Relaxed structures: SbNiF6

In SbNiF6 at 3 GPa, every F atom was replaced by H or Cl. Each began in the structure of SbNiF6, and the atoms and the lattice relaxed at 3 GPa within its symmetry.

SbNiF6 (R-3), at 3 GPa, spin-polarized, relaxed in LDA (SIESTA):
{"group": "R-3", "cell": {"a": 4.789, "c": 14.024}, "sites": [["F", "18f", 0.0002, 0.3561, 0.0869], ["Ni", "3b", 0, 0, 0.5], ["Sb", "3a", 0, 0, 0]]}

SbNiH6 (R-3), at 3 GPa, relaxed in r2SCAN (VASP):
{"group": "R-3", "cell": {"a": 4.518, "c": 12.009}, "sites": [["H", "18f", 0.0203, 0.2952, 0.5731], ["Ni", "3b", 0, 0, 0.5], ["Sb", "3a", 0, 0, 0]]}

SbNiH6 (R-3), at 3 GPa, relaxed in PBEsol (VASP):
{"group": "R-3", "cell": {"a": 4.381, "c": 11.966}, "sites": [["H", "18f", 0.0164, 0.7114, 0.4286], ["Ni", "3b", 0, 0, 0.5], ["Sb", "3a", 0, 0, 0]]}

SbNiH6 (R-3), at 3 GPa, relaxed in LDA (SIESTA):
{"group": "R-3", "cell": {"a": 4.308, "c": 11.927}, "sites": [["H", "18f", 0.0168, 0.6355, 0.097], ["Ni", "3b", 0, 0, 0.5], ["Sb", "3a", 0, 0, 0]]}

SbNiCl6 (R-3), at 3 GPa, spin-polarized, relaxed in r2SCAN (VASP):
{"group": "R-3", "cell": {"a": 5.983, "c": 16.679}, "sites": [["Cl", "18f", 0.0049, 0.3463, 0.0863], ["Ni", "3b", 0, 0, 0.5], ["Sb", "3a", 0, 0, 0]]}

SbNiCl6 (R-3), at 3 GPa, spin-polarized, relaxed in PBEsol (VASP):
{"group": "R-3", "cell": {"a": 5.895, "c": 16.574}, "sites": [["Cl", "18f", 0.0063, 0.6529, 0.0876], ["Ni", "3b", 0, 0, 0.5], ["Sb", "3a", 0, 0, 0]]}

SbNiCl6 (R-3), at 3 GPa, spin-polarized, relaxed in LDA (SIESTA):
{"group": "R-3", "cell": {"a": 5.799, "c": 16.516}, "sites": [["Cl", "18f", 0.0044, 0.3733, 0.9103], ["Ni", "3b", 0, 0, 0.5], ["Sb", "3a", 0, 0, 0]]}
